Relaxed structures: Sn3Ge4SeTe6

One point defect at a time was put into Sn3Ge4SeTe6: Ge vacancy (site 1 of 4); Se-on-Te antisite (site 6 of 6). The perfect cell has 42 atoms. Its lattice was held, and the atoms relaxed.

Sn3Ge4SeTe6 (Cm), relaxed in PBEsol (our DFT code):
{"group": "Cm", "cell": {"a": 7.344, "b": 4.24, "c": 24.935, "beta": 95.63}, "sites": [["Ge", "2a", 0.0009, 0, 0.9912], ["Ge", "2a", 0.0781, 0.5, 0.7173], ["Ge", "2a", 0.2906, 0, 0.8545], ["Ge", "2a", 0.3633, 0.5, 0.5798], ["Se", "2a", 0.4988, 0, 0.5112], ["Sn", "2a", 0.1488, 0, 0.451], ["Sn", "2a", 0.2127, 0.5, 0.1377], ["Sn", "2a", 0.4299, 0, 0.2945], ["Te", "2a", 0.0671, 0, 0.209], ["Te", "2a", 0.1384, 0.5, 0.9158], ["Te", "2a", 0.2113, 0, 0.641], ["Te", "2a", 0.2847, 0.5, 0.3659], ["Te", "2a", 0.3502, 0, 0.0523], ["Te", "2a", 0.4253, 0.5, 0.7786]]}

A neutral Ge vacancy (site 1 of 4) in Sn3Ge4SeTe6 (Cm), 42-atom cell, relaxed in PBEsol (our DFT code):
41
Lattice="6.36 -3.6719 0 6.36 3.6719 0 -2.12 1.224 24.8148" pbc="T T T"
Te 4.236 2.451 1.339
Te 2.117 -1.202 1.36
Te 6.34 -1.232 1.36
Sn 4.262 -2.436 3.281
Sn 2.121 1.199 3.281
Sn 6.312 1.252 3.261
Te 4.237 0.008 5.121
Te 6.351 3.671 5.121
Te 8.453 0.016 5.178
Sn 6.366 -1.207 7.218
Sn 8.468 2.435 7.218
Sn 4.203 2.469 7.219
Te 4.225 -2.437 9.046
Te 2.103 1.231 9.046
Te 6.329 1.242 9.03
Sn 8.475 0.003 11.134
Sn -0.008 0.006 11.16
Sn 4.231 0.004 11.16
Se 6.349 -1.21 12.673
Se 4.21 2.465 12.658
Se 8.462 2.45 12.673
Ge 4.263 -2.45 14.393
Ge 2.133 1.205 14.393
Ge 6.388 1.208 14.405
Te -0.002 0.003 15.919
Te 4.236 0 15.919
Te 8.48 0 15.924
Ge 6.387 -1.209 17.852
Ge 4.287 2.421 17.856
Ge 8.48 2.417 17.852
Te 6.365 1.221 19.345
Te 2.127 1.226 19.371
Te 10.602 1.217 19.371
Ge 0.023 0.039 21.293
Ge 4.218 -0.039 21.293
Ge 8.558 -0.045 21.31
Te 6.364 -1.259 22.798
Te 2.153 -1.21 22.798
Te 4.234 2.451 22.812
Ge 2.132 1.218 24.635
Ge 10.611 1.217 24.635

A neutral Ge vacancy (site 1 of 4) in Sn3Ge4SeTe6 (Cm), 42-atom cell, relaxed in r2SCAN (our DFT code) (doubtful):
41
Lattice="6.4057 -3.6984 0 6.4057 3.6984 0 -2.1352 1.2328 26.1577" pbc="T T T"
Ge 0.008 -0.004 0.067
Ge 4.278 -0.005 0.067
Te 6.364 -1.261 1.464
Te 2.139 -1.183 1.464
Te 4.319 2.437 1.455
Sn 4.281 -2.468 3.54
Sn 2.142 1.225 3.54
Sn 6.399 1.237 3.54
Te 0.009 0.002 5.265
Te 4.273 -0.008 5.265
Te 8.544 -0.002 5.375
Sn 6.423 -1.214 7.631
Sn 8.534 2.441 7.631
Sn 4.246 2.48 7.629
Te 4.27 -2.466 9.336
Te 2.135 1.233 9.336
Te 6.4 1.236 9.347
Sn 8.531 0.006 11.734
Sn 4.263 0.007 11.767
Sn 6.396 3.702 11.767
Se 6.409 -1.222 13.157
Se 4.257 2.473 13.154
Se 8.534 2.457 13.157
Ge 4.268 -2.463 15.268
Ge 2.132 1.234 15.268
Ge 6.408 1.231 15.268
Te -0.002 0.001 16.695
Te 4.269 0.001 16.695
Te 8.54 0 16.694
Ge 2.136 -1.233 18.938
Ge 6.406 -1.233 18.938
Ge 4.274 2.463 18.941
Te 6.406 1.233 20.327
Te 4.273 -2.465 20.369
Te 2.136 1.231 20.369
Ge -0.001 0.02 22.596
Ge 4.252 -0.01 22.596
Ge 8.567 -0.015 22.599
Te 6.408 -1.256 24.006
Te 2.157 -1.224 24.006
Te 4.251 2.477 24.014

A neutral Ge vacancy (site 1 of 4) in Sn3Ge4SeTe6 (Cm), 42-atom cell, relaxed in LDA (CP2K):
41
Lattice="6.3248 -3.6516 0 6.3248 3.6516 0 -2.1083 1.2172 24.8624" pbc="T T T"
Te 2.108 -1.2 1.392
Te 6.31 -1.225 1.392
Te 4.205 2.441 1.365
Sn 4.251 -2.42 3.33
Sn 2.113 1.18 3.33
Sn 6.272 1.248 3.309
Te 4.215 0.004 5.104
Te 6.321 3.651 5.104
Te 8.409 0.014 5.155
Sn 6.335 -1.199 7.249
Sn 8.422 2.416 7.249
Sn 4.178 2.456 7.254
Te 4.206 -2.424 9.011
Te 2.094 1.221 9.011
Te 6.298 1.233 8.998
Sn 8.429 0.002 11.149
Sn -0.01 0.006 11.18
Sn 4.206 0.006 11.18
Se 6.317 -1.203 12.633
Se 4.19 2.45 12.619
Se 8.417 2.434 12.633
Ge 4.23 -2.432 14.416
Ge 2.113 1.204 14.416
Ge 6.349 1.203 14.424
Te -0.003 0.005 15.905
Te 4.211 0 15.905
Te 8.433 0 15.909
Ge 6.345 -1.205 17.907
Ge 4.258 2.411 17.909
Ge 8.433 2.411 17.907
Te 2.114 1.218 19.39
Te 6.33 1.214 19.364
Te 10.544 1.212 19.39
Ge 0.021 0.041 21.378
Ge 4.192 -0.039 21.378
Ge 8.504 -0.041 21.391
Te 2.138 -1.205 22.849
Te 6.329 -1.249 22.849
Te 4.21 2.438 22.863
Ge 2.127 1.213 24.767
Ge 4.23 4.855 24.767

A neutral Se-on-Te antisite (site 6 of 6) in Sn3Ge4SeTe6 (Cm), 42-atom cell, relaxed in PBEsol (our DFT code):
42
Lattice="6.36 -3.6719 0 6.36 3.6719 0 -2.12 1.224 24.8148" pbc="T T T"
Se 4.236 2.45 1.237
Te 6.356 -1.22 1.302
Te 8.475 2.45 1.302
Sn 2.144 1.235 3.366
Sn 6.342 1.234 3.371
Sn 10.602 1.197 3.366
Te 0.019 0.025 5.138
Te 4.228 -0.029 5.138
Te 8.44 0.023 5.139
Sn 2.116 -1.221 7.275
Sn 6.356 -1.222 7.275
Sn 4.236 2.45 7.29
Te 6.34 1.235 9.05
Te 2.105 1.235 9.05
Te 10.583 1.231 9.05
Sn 4.236 0.004 11.179
Sn 8.476 0.002 11.18
Sn 6.355 3.674 11.179
Se 2.097 -1.209 12.672
Se 6.336 -1.211 12.672
Se 4.217 2.461 12.672
Ge 4.256 -2.457 14.393
Ge 2.136 1.215 14.393
Ge 6.376 1.214 14.394
Te -0.012 0.008 15.912
Te 4.227 0.007 15.912
Te 8.465 0.009 15.912
Ge 2.144 -1.238 17.821
Ge 6.384 -1.238 17.821
Ge 4.266 2.433 17.824
Te 2.113 1.229 19.342
Te 6.352 1.229 19.342
Te 10.592 1.228 19.342
Ge 0.026 -0.015 21.241
Ge 4.266 -0.015 21.241
Ge 8.507 -0.016 21.25
Te 2.117 -1.201 22.765
Te 6.339 -1.233 22.765
Te 4.251 2.442 22.762
Ge 6.494 1.147 24.668
Ge 2.138 1.337 24.664
Ge 4.151 4.824 24.664

A neutral Se-on-Te antisite (site 6 of 6) in Sn3Ge4SeTe6 (Cm), 42-atom cell, relaxed in r2SCAN (our DFT code) (doubtful):
42
Lattice="6.4057 -3.6984 0 6.4057 3.6984 0 -2.1352 1.2328 26.1577" pbc="T T T"
Se 4.276 2.462 1.184
Te 2.141 -1.236 1.316
Te 6.411 -1.236 1.316
Sn 4.27 -2.465 3.648
Sn 2.134 1.232 3.648
Sn 6.404 1.234 3.647
Te 0.024 0.015 5.331
Te 4.27 -0.028 5.331
Te 8.515 0.015 5.328
Sn 2.129 -1.23 7.743
Sn 6.4 -1.229 7.743
Sn 4.263 2.47 7.776
Te 4.265 -2.461 9.438
Te 2.129 1.235 9.438
Te 6.399 1.237 9.436
Sn 4.263 0.006 11.824
Sn 8.535 0.003 11.824
Sn 6.397 3.702 11.824
Se 2.128 -1.228 13.22
Se 6.398 -1.229 13.22
Se 4.262 2.47 13.224
Ge 4.268 -2.464 15.277
Ge 2.133 1.234 15.277
Ge 6.404 1.234 15.278
Te -0.003 0.002 16.71
Te 4.267 0.002 16.71
Te 8.537 0.002 16.71
Ge 2.14 -1.236 18.892
Ge 6.411 -1.235 18.892
Ge 4.276 2.463 18.892
Te 4.273 -2.467 20.323
Te 2.138 1.231 20.323
Te 6.408 1.232 20.323
Ge 0.009 -0.005 22.492
Ge 4.279 -0.005 22.492
Ge 8.55 -0.005 22.487
Te 2.142 -1.232 23.923
Te 6.408 -1.239 23.923
Te 4.281 2.46 23.923
Ge 6.523 1.165 26.081
Ge 2.142 1.355 26.08
Ge 4.168 4.864 26.08

A neutral Se-on-Te antisite (site 6 of 6) in Sn3Ge4SeTe6 (Cm), 42-atom cell, relaxed in LDA (CP2K):
42
Lattice="6.3248 -3.6516 0 6.3248 3.6516 0 -2.1083 1.2172 24.8624" pbc="T T T"
Se 4.216 2.434 1.25
Te 2.106 -1.216 1.318
Te 6.323 -1.216 1.318
Sn 2.127 1.227 3.416
Sn 6.309 1.226 3.417
Sn 10.542 1.196 3.416
Te 0.016 0.022 5.13
Te 4.205 -0.025 5.13
Te 8.396 0.021 5.131
Sn 2.101 -1.212 7.311
Sn 6.317 -1.214 7.311
Sn 4.209 2.439 7.331
Te 2.091 1.229 9.033
Te 6.306 1.228 9.03
Te 10.523 1.226 9.033
Sn 4.21 0.005 11.201
Sn 8.427 0.003 11.203
Sn 6.317 3.655 11.201
Se 2.086 -1.203 12.644
Se 6.301 -1.206 12.644
Se 4.194 2.447 12.646
Ge 4.229 -2.442 14.417
Ge 2.121 1.21 14.417
Ge 6.337 1.21 14.418
Te -0.011 0.007 15.903
Te 4.205 0.006 15.903
Te 8.42 0.008 15.903
Ge 2.131 -1.23 17.871
Ge 6.348 -1.231 17.871
Ge 4.241 2.42 17.873
Te 4.213 -2.433 19.358
Te 2.105 1.22 19.358
Te 6.32 1.22 19.357
Ge 0.026 -0.015 21.316
Ge 4.242 -0.015 21.316
Ge 8.459 -0.015 21.318
Te 2.11 -1.201 22.803
Te 6.312 -1.226 22.803
Te 4.229 2.427 22.801
Ge 6.461 1.138 24.763
Ge 2.126 1.337 24.762
Ge 4.121 4.793 24.762
